Relaxed structures: Ti2IrPdSi4

One point defect at a time was put into Ti2IrPdSi4: Pd vacancy; Si interstitial. The perfect cell has 32 atoms. Its lattice was held, and the atoms relaxed.

A neutral Pd vacancy in Ti2IrPdSi4 (Pm), 32-atom cell, relaxed in r2SCAN (VASP):
31
Lattice="-7.7936 0 0 3.8968 5.4958 4.6972 0 7.1968 -4.7036" pbc="T T T"
Si -3.825 7.032 -3.307
Si -0.072 7.032 -3.307
Ti -5.845 8.953 -3.054
Ti -1.948 8.966 -3.089
Si -1.948 6.565 -1.883
Si -5.845 6.65 -1.555
Ti -3.908 4.871 -1.412
Ti 0.011 4.871 -1.412
Ir -3.89 7.895 -0.97
Ir -0.006 7.895 -0.97
Si -1.948 2.931 -0.767
Si -5.845 2.872 -0.748
Si -1.948 9.345 -0.628
Si 1.948 9.552 -0.567
Ir -3.875 1.204 -0.536
Ir -0.022 1.204 -0.536
Si -3.897 3.303 0.716
Si 0 3.303 0.716
Si -3.882 6.294 0.839
Si -0.014 6.294 0.839
Si -3.991 9.744 0.836
Si 0.094 9.744 0.836
Pd -1.948 11.23 0.857
Pd -5.845 4.803 0.991
Pd -1.948 4.789 1.05
Ti -1.948 7.863 1.507
Ti 1.948 7.88 1.486
Ti -3.905 3.775 3.204
Ti 0.009 3.775 3.204
Si -1.948 5.599 3.347
Si 1.948 5.616 3.279

A neutral Pd vacancy in Ti2IrPdSi4 (Pm), 32-atom cell, relaxed in PBE (VASP):
31
Lattice="-7.8679 0 0 3.934 5.5201 4.698 0 7.2257 -4.7009" pbc="T T T"
Si -3.852 7.057 -3.341
Si -0.082 7.057 -3.341
Ti -5.901 8.955 -3.072
Ti -1.967 8.989 -3.104
Si -1.967 6.574 -1.873
Si -5.901 6.648 -1.471
Ti -3.939 4.877 -1.399
Ti 0.005 4.877 -1.399
Ir -3.923 7.919 -0.977
Ir -0.011 7.919 -0.977
Si -1.967 2.962 -0.772
Si -5.901 2.895 -0.749
Ir -3.908 1.227 -0.584
Ir -0.026 1.227 -0.584
Si -1.967 9.388 -0.64
Si 1.967 9.601 -0.595
Si -3.938 3.309 0.728
Si 0.004 3.309 0.728
Si -4.048 9.796 0.84
Si 0.114 9.796 0.84
Si -3.913 6.337 0.894
Si -0.021 6.337 0.894
Pd -1.967 11.257 0.906
Pd -5.901 4.843 0.975
Pd -1.967 4.817 1.036
Ti -1.967 7.925 1.503
Ti 1.967 7.927 1.476
Ti -3.932 3.802 3.211
Ti -0.002 3.802 3.211
Si 1.967 5.617 3.292
Si -1.967 5.613 3.365

A neutral Si interstitial in Ti2IrPdSi4 (Pm), 32-atom cell, relaxed in r2SCAN (VASP):
33
Lattice="-7.7936 0 0 3.8968 5.4958 4.6972 0 7.1968 -4.7036" pbc="T T T"
Si -3.897 7.249 -3.573
Si 0 6.896 -2.763
Ti -3.897 4.802 -1.49
Ti 0 4.74 -1.435
Si -5.802 6.527 -1.269
Si -1.992 6.527 -1.269
Ir -3.897 7.961 -1.024
Si -5.788 3.084 -0.796
Si -2.005 3.084 -0.796
Si -1.894 9.423 -0.82
Si 1.894 9.423 -0.82
Ir 0 7.796 -0.644
Ir 0 0.426 -0.19
Si 0 3.048 0.615
Si -3.897 3.387 0.647
Si -3.897 9.814 0.678
Si 0 9.876 0.706
Si -3.897 6.405 0.758
Pd -1.949 4.943 0.914
Pd 1.949 4.943 0.914
Pd -1.929 11.32 0.865
Pd 1.929 11.32 0.865
Si 0 6.341 1.292
Ti -5.772 1.693 1.408
Ti -2.021 1.693 1.408
Ti -1.948 8.157 1.44
Ti 1.948 8.157 1.44
Si -3.897 7.554 2.882
Ti -3.897 3.731 3.092
Ti 0 3.87 3.057
Si -1.943 5.653 3.237
Si 1.943 5.653 3.237
Ir 0 6.943 3.688

A neutral Si interstitial in Ti2IrPdSi4 (Pm), 32-atom cell, relaxed in PBE (VASP):
33
Lattice="-7.8679 0 0 3.934 5.5201 4.698 0 7.2257 -4.7009" pbc="T T T"
Si -3.934 7.266 -3.565
Si 0 6.907 -2.776
Ti -3.934 4.838 -1.482
Ti 0 4.788 -1.395
Si -5.858 6.561 -1.228
Si -2.01 6.561 -1.228
Ir -3.934 8.003 -1.006
Si -5.842 3.099 -0.803
Si -2.026 3.099 -0.803
Si -1.919 9.463 -0.831
Si 1.919 9.463 -0.831
Ir 0 7.859 -0.675
Ir 0 0.455 -0.197
Si 0 3.016 0.618
Si -3.934 3.392 0.645
Si -3.934 9.843 0.718
Si 0 9.935 0.708
Si -3.934 6.43 0.789
Pd -1.955 11.378 0.835
Pd 1.955 11.378 0.835
Pd -1.971 4.948 0.935
Pd 1.971 4.948 0.935
Si 0 6.361 1.245
Ti -5.81 1.69 1.401
Ti -2.058 1.69 1.401
Ti -1.923 8.207 1.441
Ti 1.923 8.207 1.441
Si -3.934 7.625 2.849
Ti 0 3.867 3.034
Ti -3.934 3.753 3.095
Si -1.948 5.643 3.282
Si 1.948 5.643 3.282
Ir 0 6.977 3.64
